Relaxed structures: Ru2Pt2NiAl5

Films of Ru2Pt2NiAl5 with (110) faces were cut to different thicknesses. Each has the bulk's composition, and bare surfaces. The in-plane lattice was held at the bulk's, and all atoms relaxed.

The (110) surface of Ru2Pt2NiAl5 (P4mm), 4.4 Å film, relaxed in PBE:
20
Lattice="14.5269 0 0 0 4.3503 0 0 0 15.1752" pbc="T T F"
Pt 1.369 0 6.515
Pt 4.291 0 6.515
Ru 7.273 0 6.537
Ru 10.241 0 6.53
Al 2.861 2.175 6.453
Al 5.85 2.175 6.522
Al 11.645 2.175 6.542
Al 14.478 2.175 6.457
Ni 13.134 0 6.648
Al 8.756 2.175 6.576
Ni 13.134 2.175 8.527
Al 8.756 0 8.599
Al 11.645 0 8.633
Ru 7.273 2.175 8.639
Ru 10.241 2.175 8.645
Al 2.861 0 8.722
Al 5.85 0 8.654
Al 14.478 0 8.718
Pt 1.369 2.175 8.661
Pt 4.291 2.175 8.661

The (110) surface of Ru2Pt2NiAl5 (P4mm), 6.5 Å film, relaxed in PBE:
30
Lattice="14.5269 0 0 0 4.3503 0 0 0 17.3505" pbc="T T F"
Al 2.883 2.175 6.328
Al 14.428 2.175 6.436
Al 5.873 2.175 6.489
Pt 1.365 0 6.574
Pt 4.291 0 6.567
Ru 7.273 0 6.57
Ru 10.257 0 6.582
Al 8.762 2.175 6.598
Al 11.655 2.175 6.551
Ni 13.112 0 6.662
Al 2.872 0 8.675
Al 5.901 0 8.675
Al 8.758 0 8.675
Al 11.631 0 8.675
Al 14.42 0 8.675
Pt 1.386 2.175 8.675
Pt 4.276 2.175 8.675
Ru 7.232 2.175 8.675
Ru 10.28 2.175 8.675
Ni 13.139 2.175 8.675
Ni 13.112 0 10.688
Pt 1.365 0 10.777
Pt 4.291 0 10.784
Ru 7.273 0 10.781
Ru 10.257 0 10.768
Al 8.762 2.175 10.752
Al 11.655 2.175 10.8
Al 5.873 2.175 10.861
Al 14.428 2.175 10.914
Al 2.883 2.175 11.022

The (110) surface of Ru2Pt2NiAl5 (P4mm), 8.7 Å film, relaxed in PBE:
40
Lattice="14.5269 0 0 0 4.3503 0 0 0 19.5257" pbc="T T F"
Al 2.877 2.175 6.338
Pt 1.354 0 6.488
Pt 4.308 0 6.499
Ru 7.282 0 6.54
Al 5.876 2.175 6.504
Al 14.432 2.175 6.457
Ru 10.263 0 6.574
Ni 13.105 0 6.612
Al 8.77 2.175 6.634
Al 11.656 2.175 6.602
Al 2.865 0 8.547
Al 5.904 0 8.612
Al 14.416 0 8.604
Al 8.754 0 8.662
Al 11.639 0 8.652
Ru 7.234 2.175 8.729
Ru 10.272 2.175 8.749
Pt 1.376 2.175 8.76
Pt 4.278 2.175 8.764
Ni 13.133 2.175 8.79
Ni 13.133 0 10.736
Pt 1.376 0 10.766
Pt 4.278 0 10.762
Ru 7.234 0 10.797
Ru 10.272 0 10.776
Al 5.904 2.175 10.914
Al 8.754 2.175 10.864
Al 11.639 2.175 10.874
Al 14.416 2.175 10.922
Al 2.865 2.175 10.978
Al 8.77 0 12.892
Al 11.656 0 12.924
Ni 13.105 2.175 12.914
Al 5.876 0 13.021
Pt 1.354 2.175 13.038
Pt 4.308 2.175 13.027
Ru 7.282 2.175 12.986
Ru 10.263 2.175 12.951
Al 14.432 0 13.069
Al 2.877 0 13.188
